Relaxed structures: MgCu2

One point defect at a time was put into MgCu2: Mg vacancy; Cu-on-Mg antisite; Cu vacancy. The perfect cell has 24 atoms. Its lattice was held, and the atoms relaxed.

A neutral Mg vacancy in MgCu2 (Fd-3m), 24-atom cell, relaxed in PBE (GPAW):
{"group": "P-43m", "cell": {"a": 7.058}, "sites": [["Cu", "4e", 0.1238, 0.1238, 0.1238], ["Cu", "12i", 0.1195, 0.3716, 0.3716], ["Mg", "3d", 0, 0, 0.5], ["Mg", "4e", 0.2675, 0.2675, 0.7325]]}

A neutral Cu-on-Mg antisite in MgCu2 (Fd-3m), 24-atom cell, relaxed in PBE (GPAW):
{"group": "P-43m", "cell": {"a": 7.058}, "sites": [["Cu", "1b", 0.5, 0.5, 0.5], ["Cu", "4e", 0.1249, 0.1249, 0.1249], ["Cu", "12i", 0.1258, 0.3752, 0.3752], ["Mg", "3d", 0, 0, 0.5], ["Mg", "4e", 0.2607, 0.2607, 0.7393]]}

A neutral Cu vacancy in MgCu2 (Fd-3m), 24-atom cell, relaxed in PBE (GPAW):
{"group": "R-3m", "cell": {"a": 9.982, "c": 12.225}, "sites": [["Cu", "9e", 0, 0.5, 0], ["Cu", "18g", 0, 0.2511, 0.5], ["Cu", "18h", 0.0822, 0.1644, 0.1626], ["Mg", "6c", 0, 0, 0.3755], ["Mg", "18h", 0.0021, 0.501, 0.3755]]}
